Relaxed structures: Cs2PoI6

Films of Cs2PoI6 with (111) faces were cut to different thicknesses. Each has the bulk's composition, and bare surfaces. The in-plane lattice was held at the bulk's, and all atoms relaxed.

Cs2PoI6 (Fm-3m), relaxed in HSE06 (VASP):
{"group": "Fm-3m", "cell": {"a": 12.086}, "sites": [["Cs", "8c", 0.25, 0.25, 0.25], ["I", "24e", 0, 0, 0.2474], ["Po", "4a", 0, 0, 0]]}

Cs2PoI6 (Fm-3m), relaxed in PBEsol (VASP):
{"group": "Fm-3m", "cell": {"a": 11.719}, "sites": [["Cs", "8c", 0.25, 0.25, 0.25], ["I", "24e", 0, 0, 0.255], ["Po", "4a", 0, 0, 0]]}

Cs2PoI6 (Fm-3m), relaxed in TM (VASP):
{"group": "Fm-3m", "cell": {"a": 11.741}, "sites": [["Cs", "8c", 0.25, 0.25, 0.25], ["I", "24e", 0, 0, 0.2542], ["Po", "4a", 0, 0, 0]]}

The (111) surface of Cs2PoI6 (Fm-3m), 6.8 Å film, relaxed in HSE06 (VASP):
9
Lattice="8.544 0 0 -4.272 7.3993 0 0 0 16.4505" pbc="T T F"
I 4.272 0.023 6.491
I 2.156 3.688 6.491
I 6.388 3.688 6.491
Cs 0 0 6.861
Po 4.272 2.466 8.225
Cs 0 4.933 9.589
I 2.156 1.244 9.959
I 6.388 1.244 9.959
I 4.272 4.91 9.959

The (111) surface of Cs2PoI6 (Fm-3m), 6.8 Å film, relaxed in PBEsol (VASP):
9
Lattice="8.2859 0 0 -4.1429 7.1758 0 0 0 16.4505" pbc="T T F"
I -2.026 3.614 6.498
I 2.026 3.614 6.498
I 0 7.124 6.498
Cs 0 0 6.861
Po 4.143 2.392 8.225
Cs 0 4.784 9.59
I 2.026 1.17 9.953
I 6.26 1.17 9.953
I 4.143 4.836 9.953

The (111) surface of Cs2PoI6 (Fm-3m), 6.8 Å film, relaxed in r2SCAN (VASP):
9
Lattice="8.4851 0 0 -4.2426 7.3483 0 0 0 16.4505" pbc="T T F"
I -2.112 3.68 6.48
I 2.112 3.68 6.48
I 0 7.337 6.48
Cs 0 0 6.831
Po 4.243 2.449 8.225
Cs 0 4.899 9.619
I 2.112 1.219 9.97
I 6.373 1.219 9.97
I 4.243 4.91 9.97

The (111) surface of Cs2PoI6 (Fm-3m), 6.8 Å film, relaxed in TM (VASP):
9
Lattice="8.3023 0 0 -4.1511 7.19 0 0 0 16.4505" pbc="T T F"
I -2.04 3.616 6.491
I 2.04 3.616 6.491
I 0 7.149 6.491
Cs 0 0 6.831
Po 4.151 2.397 8.225
Cs 0 4.793 9.619
I 2.04 1.178 9.96
I 6.262 1.178 9.96
I 4.151 4.834 9.96

The (111) surface of Cs2PoI6 (Fm-3m), 13.5 Å film, relaxed in HSE06 (VASP):
18
Lattice="8.544 0 0 -4.272 7.3993 0 0 0 23.2178" pbc="T T F"
I -2.134 3.701 6.398
I 2.134 3.701 6.398
I 0 7.396 6.398
Cs 0 0 6.774
Po 4.272 2.466 8.063
I 2.177 1.257 9.855
I 6.367 1.257 9.855
Cs 0 4.933 9.861
I 4.272 4.885 9.855
I 0 2.514 13.363
Cs 4.272 2.466 13.357
I -2.095 6.142 13.363
I 2.095 6.142 13.363
Po 0 4.933 15.155
Cs 0 0 16.444
I 4.272 0.003 16.82
I 2.138 3.698 16.82
I 6.406 3.698 16.82

The (111) surface of Cs2PoI6 (Fm-3m), 13.5 Å film, relaxed in PBEsol (VASP):
18
Lattice="8.2859 0 0 -4.1429 7.1758 0 0 0 23.2178" pbc="T T F"
I -1.997 3.631 6.512
I 1.997 3.631 6.512
I 0 7.09 6.512
Cs 0 0 6.888
Po 4.143 2.392 8.163
Cs 0 4.784 9.91
I 2.059 1.189 9.963
I 6.227 1.189 9.963
I 4.143 4.798 9.963
I 0 2.377 13.255
Cs 4.143 2.392 13.308
I -2.084 5.987 13.255
I 2.084 5.987 13.255
Po 0 4.784 15.055
Cs 0 0 16.33
I 4.143 0.086 16.706
I 2.146 3.545 16.706
I 6.14 3.545 16.706

The (111) surface of Cs2PoI6 (Fm-3m), 13.5 Å film, relaxed in r2SCAN (VASP):
18
Lattice="8.4851 0 0 -4.2426 7.3483 0 0 0 23.2178" pbc="T T F"
I -2.088 3.693 6.405
I 2.088 3.693 6.405
I 0 7.31 6.405
Cs 0 0 6.769
Po 4.243 2.449 8.079
I 2.137 1.234 9.887
I 6.348 1.234 9.887
Cs 0 4.899 9.873
I 4.243 4.88 9.887
Cs 4.243 2.449 13.345
I 0 2.468 13.331
I -2.105 6.114 13.331
I 2.105 6.114 13.331
Po 0 4.899 15.139
Cs 0 0 16.449
I 4.243 0.038 16.813
I 2.155 3.655 16.813
I 6.331 3.655 16.813

The (111) surface of Cs2PoI6 (Fm-3m), 13.5 Å film, relaxed in TM (VASP):
18
Lattice="8.3023 0 0 -4.1511 7.19 0 0 0 23.2178" pbc="T T F"
I -2.013 3.631 6.494
I 2.013 3.631 6.494
I 0 7.118 6.494
Cs 0 0 6.848
Po 4.151 2.397 8.155
Cs 0 4.793 9.901
I 2.067 1.193 9.952
I 6.235 1.193 9.952
I 4.151 4.803 9.952
I 0 2.387 13.266
Cs 4.151 2.397 13.316
I -2.084 5.997 13.266
I 2.084 5.997 13.266
Po 0 4.793 15.063
Cs 0 0 16.37
I 4.151 0.072 16.724
I 2.138 3.559 16.724
I 6.164 3.559 16.724

The (111) surface of Cs2PoI6 (Fm-3m), 20.3 Å film, relaxed in HSE06 (VASP):
27
Lattice="8.544 0 0 -4.272 7.3993 0 0 0 29.9851" pbc="T T F"
I -2.134 3.701 6.303
I 2.134 3.701 6.303
I 0 7.397 6.303
Cs 0 0 6.678
Po 4.272 2.466 7.969
I 2.177 1.257 9.76
I 6.367 1.257 9.76
Cs 0 4.933 9.771
I 4.272 4.886 9.76
I 0 2.491 13.267
Cs 4.272 2.466 13.26
I -2.114 6.154 13.267
I 2.114 6.154 13.267
Po 0 4.933 14.993
Cs 0 0 16.725
I -2.114 3.712 16.718
I 2.114 3.712 16.718
I 0 7.374 16.718
I 2.095 1.21 20.225
I 6.449 1.21 20.225
Cs 0 4.933 20.214
I 4.272 4.98 20.225
Po 0 0 22.016
Cs 4.272 2.466 23.307
I 0 2.469 23.682
I -2.134 6.165 23.682
I 2.134 6.165 23.682

The (111) surface of Cs2PoI6 (Fm-3m), 20.3 Å film, relaxed in PBEsol (VASP):
27
Lattice="8.2859 0 0 -4.1429 7.1758 0 0 0 29.9851" pbc="T T F"
I -1.997 3.631 6.51
I 1.997 3.631 6.51
I 0 7.09 6.51
Cs 0 0 6.887
Po 4.143 2.392 8.159
Cs 0 4.784 9.914
I 2.059 1.189 9.961
I 6.227 1.189 9.961
I 4.143 4.798 9.961
I 0 2.346 13.265
Cs 4.143 2.392 13.307
I -2.111 6.003 13.265
I 2.111 6.003 13.265
Po 0 4.784 14.993
Cs 0 0 16.678
I 4.143 0.045 16.72
I 2.111 3.565 16.72
I 6.175 3.565 16.72
I 2.084 1.203 20.025
I 6.202 1.203 20.025
I 4.143 4.77 20.025
Cs 0 4.784 20.071
Po 0 0 21.826
Cs 4.143 2.392 23.098
I 0 2.478 23.476
I -1.997 5.937 23.476
I 1.997 5.937 23.476

The (111) surface of Cs2PoI6 (Fm-3m), 20.3 Å film, relaxed in r2SCAN (VASP):
27
Lattice="8.4851 0 0 -4.2426 7.3483 0 0 0 29.9851" pbc="T T F"
I -2.086 3.694 6.335
I 2.086 3.694 6.335
I 0 7.308 6.335
Cs 0 0 6.699
Po 4.243 2.449 8.006
I 2.138 1.234 9.815
I 6.347 1.234 9.815
Cs 0 4.899 9.809
I 4.243 4.88 9.815
I 0 2.442 13.254
Cs 4.243 2.449 13.271
I -2.128 6.127 13.254
I 2.128 6.127 13.254
Po 0 4.899 14.993
Cs 0 0 16.714
I 4.243 0.008 16.731
I 2.128 3.67 16.731
I 6.357 3.67 16.731
I 2.105 1.215 20.17
I 6.38 1.215 20.17
Cs 0 4.899 20.176
I 4.243 4.918 20.17
Po 0 0 21.98
Cs 4.243 2.449 23.286
I 0 2.49 23.65
I -2.086 6.103 23.65
I 2.086 6.103 23.65

The (111) surface of Cs2PoI6 (Fm-3m), 20.3 Å film, relaxed in TM (VASP):
27
Lattice="8.3023 0 0 -4.1511 7.19 0 0 0 29.9851" pbc="T T F"
I -2.013 3.631 6.484
I 2.013 3.631 6.484
I 0 7.118 6.484
Cs 0 0 6.834
Po 4.151 2.397 8.145
I 2.068 1.194 9.942
I 6.234 1.194 9.942
Cs 0 4.793 9.898
I 4.151 4.802 9.942
I 0 2.358 13.267
Cs 4.151 2.397 13.305
I -2.109 6.011 13.267
I 2.109 6.011 13.267
Po 0 4.793 14.993
Cs 0 0 16.681
I 4.151 0.038 16.719
I 2.109 3.576 16.719
I 6.193 3.576 16.719
I 2.083 1.203 20.043
I 6.219 1.203 20.043
I 4.151 4.785 20.043
Cs 0 4.793 20.087
Po 0 0 21.84
Cs 4.151 2.397 23.151
I 0 2.469 23.501
I -2.013 5.956 23.501
I 2.013 5.956 23.501
